Relaxed structures: Fe3Ni3AlSb

Biaxial strain was applied to Fe3Ni3AlSb in the (001) plane. Positive strain is tensile. Indices refer to the conventional cell of the ordered crystal (Amm2). On the hexagonal axes of the simpler crystal in which Fe and Ni aren't told apart, (001) is of the type {10-10}. The atoms and the rest of the lattice relaxed, so that the only stress is the imposed one.

Fe3Ni3AlSb (Amm2), -1.5% biaxial strain in the (001) plane, spin-polarized, relaxed in PBEsol (VASP):
{"group": "Amm2", "cell": {"a": 4.058, "b": 5.045, "c": 9.218}, "sites": [["Al", "2a", 0, 0, 0.3356], ["Fe", "2b", 0.5, 0, 0.1642], ["Fe", "4d", 0, 0.2292, 0.0779], ["Ni", "2a", 0, 0, 0.8396], ["Ni", "4e", 0.5, 0.2491, 0.4171], ["Sb", "2b", 0.5, 0, 0.6706]]}

Fe3Ni3AlSb (Amm2), -0.75% biaxial strain in the (001) plane, spin-polarized, relaxed in PBEsol (VASP):
{"group": "Amm2", "cell": {"a": 4.089, "b": 5.083, "c": 9.156}, "sites": [["Al", "2a", 0, 0, 0.3367], ["Fe", "2b", 0.5, 0, 0.1635], ["Fe", "4d", 0, 0.2281, 0.079], ["Ni", "2a", 0, 0, 0.8395], ["Ni", "4e", 0.5, 0.2491, 0.4165], ["Sb", "2b", 0.5, 0, 0.6695]]}

Fe3Ni3AlSb (Amm2), +0.75% biaxial strain in the (001) plane, spin-polarized, relaxed in PBEsol (VASP):
{"group": "Amm2", "cell": {"a": 4.151, "b": 5.16, "c": 9.043}, "sites": [["Al", "2a", 0, 0, 0.3386], ["Fe", "2b", 0.5, 0, 0.1619], ["Fe", "4d", 0, 0.226, 0.0809], ["Ni", "2a", 0, 0, 0.8393], ["Ni", "4e", 0.5, 0.2488, 0.4153], ["Sb", "2b", 0.5, 0, 0.6677]]}

Fe3Ni3AlSb (Amm2), +1.5% biaxial strain in the (001) plane, spin-polarized, relaxed in PBEsol (VASP):
{"group": "Amm2", "cell": {"a": 4.182, "b": 5.198, "c": 8.989}, "sites": [["Al", "2a", 0, 0, 0.3396], ["Fe", "2b", 0.5, 0, 0.161], ["Fe", "4d", 0, 0.2251, 0.0818], ["Ni", "2a", 0, 0, 0.8392], ["Ni", "4e", 0.5, 0.2486, 0.4147], ["Sb", "2b", 0.5, 0, 0.667]]}

Fe3Ni3AlSb (Amm2), +1.5% biaxial strain in the (001) plane, other dimensions held, spin-polarized, relaxed in PBEsol (VASP):
{"group": "Amm2", "cell": {"a": 4.182, "b": 5.198, "c": 9.098}, "sites": [["Al", "2a", 0, 0, 0.3386], ["Fe", "2b", 0.5, 0, 0.1616], ["Fe", "4d", 0, 0.2251, 0.0807], ["Ni", "2a", 0, 0, 0.8395], ["Ni", "4e", 0.5, 0.2485, 0.4154], ["Sb", "2b", 0.5, 0, 0.6681]]}
